Relaxed structures: BaRuSbO6

In BaRuSbO6, every Ru atom was replaced by Fe or Os. Each began in the structure of BaRuSbO6, and the atoms and the lattice relaxed within its symmetry.

BaRuSbO6 (P312), spin-polarized, relaxed in PBEsol (VASP):
{"group": "P312", "cell": {"a": 5.278, "c": 5.708}, "sites": [["Ba", "1a", 0, 0, 0], ["O", "6l", 0.008, 0.3856, 0.6936], ["Ru", "1d", "1/3", "2/3", 0.5], ["Sb", "1f", "2/3", "1/3", 0.5]]}

BaRuSbO6 (P312), spin-polarized, relaxed in LDA (GPAW):
{"group": "P312", "cell": {"a": 5.221, "c": 5.643}, "sites": [["Ba", "1a", 0, 0, 0], ["O", "6l", 0.0081, 0.3886, 0.6933], ["Ru", "1d", "1/3", "2/3", 0.5], ["Sb", "1f", "2/3", "1/3", 0.5]]}

BaFeSbO6 (P312), spin-polarized, relaxed in PBEsol (VASP):
{"group": "P312", "cell": {"a": 5.133, "c": 5.711}, "sites": [["Ba", "1a", 0, 0, 0], ["Fe", "1d", "1/3", "2/3", 0.5], ["O", "6l", 0.0204, 0.3967, 0.6905], ["Sb", "1f", "2/3", "1/3", 0.5]]}

BaOsSbO6 (P312), spin-polarized, relaxed in PBEsol (VASP):
{"group": "P312", "cell": {"a": 5.324, "c": 5.688}, "sites": [["Ba", "1a", 0, 0, 0], ["O", "6l", 0.007, 0.3843, 0.6941], ["Os", "1d", "1/3", "2/3", 0.5], ["Sb", "1f", "2/3", "1/3", 0.5]]}

BaOsSbO6 (P312), spin-polarized, relaxed in LDA (GPAW) (doubtful):
{"group": "P312", "cell": {"a": 5.275, "c": 5.597}, "sites": [["Ba", "1a", 0, 0, 0], ["O", "6l", 0.0122, 0.3895, 0.693], ["Os", "1d", "1/3", "2/3", 0.5], ["Sb", "1f", "2/3", "1/3", 0.5]]}

BaFeSbO6 (P312), held on the lattice of BaRuSbO6, spin-polarized, relaxed in r2SCAN (VASP):
{"group": "P312", "cell": {"a": 5.277, "c": 5.774}, "sites": [["Ba", "1a", 0, 0, 0], ["Fe", "1d", "1/3", "2/3", 0.5], ["O", "6l", 0.0168, 0.4002, 0.6864], ["Sb", "1f", "2/3", "1/3", 0.5]]}

BaFeSbO6 (P312), held on the lattice of BaRuSbO6, spin-polarized, relaxed in PBEsol (VASP):
{"group": "P312", "cell": {"a": 5.278, "c": 5.708}, "sites": [["Ba", "1a", 0, 0, 0], ["Fe", "1d", "1/3", "2/3", 0.5], ["O", "6l", 0.0198, 0.4006, 0.6888], ["Sb", "1f", "2/3", "1/3", 0.5]]}
